Relaxed structures: In2Ga2AlAs5

Films of In2Ga2AlAs5 with (11-20) faces were cut to different thicknesses. Each has the bulk's composition, and bare surfaces. Indices refer to the conventional cell of the ordered crystal (R3m). The in-plane lattice was held at the bulk's, and all atoms relaxed.

The (11-20) surface of In2Ga2AlAs5 (R3m), 4.1 Å film, relaxed in PBEsol:
20
Lattice="17.0551 0 0 -0.9968 7.0717 0 0 0 15.0616" pbc="T T F"
As 15.757 1.162 6.122
As 4.76 6.852 6.12
As 9 2.713 6.331
As 1.938 4.098 6.321
As 11.919 5.437 6.341
Al 13.688 0.506 7.234
Ga 2.673 6.252 7.216
In 6.666 1.951 7.257
In -0.393 3.338 7.255
Ga 9.772 4.818 7.29
Ga 10.27 1.282 7.771
Ga 3.171 2.716 7.846
Al 13.189 4.042 7.828
In 6.167 5.487 7.805
In -0.892 6.873 7.807
As 2.436 0.562 8.741
As 12.418 1.901 8.72
As 8.501 6.249 8.731
As 5.259 3.316 8.941
As 15.259 4.698 8.939

The (11-20) surface of In2Ga2AlAs5 (R3m), 6.2 Å film, relaxed in PBEsol:
30
Lattice="17.0551 0 0 -0.9968 7.0717 0 0 0 17.1232" pbc="T T F"
As 15.926 0.938 6.139
As 4.917 6.644 6.145
As 9.235 2.52 6.337
As 2.128 3.919 6.33
As 12.038 5.313 6.354
In 6.708 1.971 6.794
In -0.391 3.35 6.784
Ga 2.66 6.229 6.934
Al 13.673 0.526 6.954
Ga 9.749 4.817 6.98
In 16.816 0.177 8.562
As 2.421 0.55 8.562
Ga 9.959 1.631 8.562
As 12.445 1.937 8.562
Ga 2.822 3.047 8.562
As 5.293 3.298 8.562
Al 12.801 4.434 8.562
As 15.263 4.682 8.562
In 5.813 5.873 8.562
As 8.47 6.226 8.562
Ga 9.749 4.817 10.143
Al 13.673 0.526 10.169
Ga 2.66 6.229 10.19
In 6.708 1.971 10.329
In -0.391 3.35 10.339
As 9.235 2.52 10.787
As 2.128 3.919 10.794
As 12.038 5.313 10.769
As 15.926 0.938 10.984
As 4.917 6.644 10.978

The (11-20) surface of In2Ga2AlAs5 (R3m), 8.2 Å film, relaxed in PBEsol:
40
Lattice="17.0551 0 0 -0.9968 7.0717 0 0 0 19.1848" pbc="T T F"
As 4.913 6.665 6.049
As 15.875 0.972 6.052
As 9.219 2.526 6.366
As 2.134 3.912 6.35
As 12.062 5.306 6.372
In 6.725 1.913 6.926
In -0.355 3.291 6.91
Ga 2.73 6.191 7.018
Al 13.71 0.489 7.07
Ga 9.816 4.773 7.112
In 16.922 0.085 8.316
In 5.93 5.777 8.329
Ga 10.004 1.549 8.49
Ga 2.892 2.952 8.49
Al 12.893 4.348 8.481
As 2.476 0.485 8.605
As 12.462 1.886 8.638
As 8.538 6.168 8.63
As 5.332 3.257 8.651
As 15.331 4.636 8.65
As 15.83 1.1 10.535
As 11.963 5.422 10.546
As 4.833 6.793 10.534
As 9.037 2.632 10.555
As 1.977 4.021 10.58
Al 13.391 0.812 10.704
Ga 9.506 5.085 10.695
Ga 2.394 6.488 10.695
In 6.428 2.241 10.856
In 16.424 3.62 10.869
Ga 10.314 1.237 12.073
Al 13.212 4.024 12.115
Ga 3.229 2.655 12.167
In 6.227 5.449 12.258
In -0.853 6.827 12.274
As 2.633 0.376 12.835
As 12.56 1.77 12.813
As 8.721 6.062 12.819
As 5.411 3.129 13.136
As 15.377 4.508 13.133
